Relaxed structures: CdGeN2

Superlattices of CdGeN2 and CdSiN2 were built with (0001) interfaces. Each has n planes of Ge and then n of Si, and n was varied. Indices refer to the conventional cell of the ordered crystal (P3m1). Each stands free: its atoms and lattice relaxed, so the two kinds of layer share one in-plane lattice. The two pure crystals are given unstrained, in the same structure.

Cd2SiGeN4 (P3m1), 2 + 2 superlattice, relaxed in PBEsol (Quantum ESPRESSO):
{"group": "P3m1", "cell": {"a": 3.193, "c": 23.04}, "sites": [["Cd", "1c", "2/3", "1/3", 0.0071], ["Cd", "1c", "2/3", "1/3", 0.253], ["Cd", "1c", "2/3", "1/3", 0.4989], ["Cd", "1c", "2/3", "1/3", 0.7531], ["Ge", "1a", 0, 0, 0.6289], ["Ge", "1a", 0, 0, 0.883], ["N", "1a", 0, 0, 0.2043], ["N", "1a", 0, 0, 0.4503], ["N", "1a", 0, 0, 0.7049], ["N", "1a", 0, 0, 0.9589], ["N", "1c", "2/3", "1/3", 0.1057], ["N", "1c", "2/3", "1/3", 0.3517], ["N", "1c", "2/3", "1/3", 0.5968], ["N", "1c", "2/3", "1/3", 0.8508], ["Si", "1a", 0, 0, 0.1333], ["Si", "1a", 0, 0, 0.3793]]}
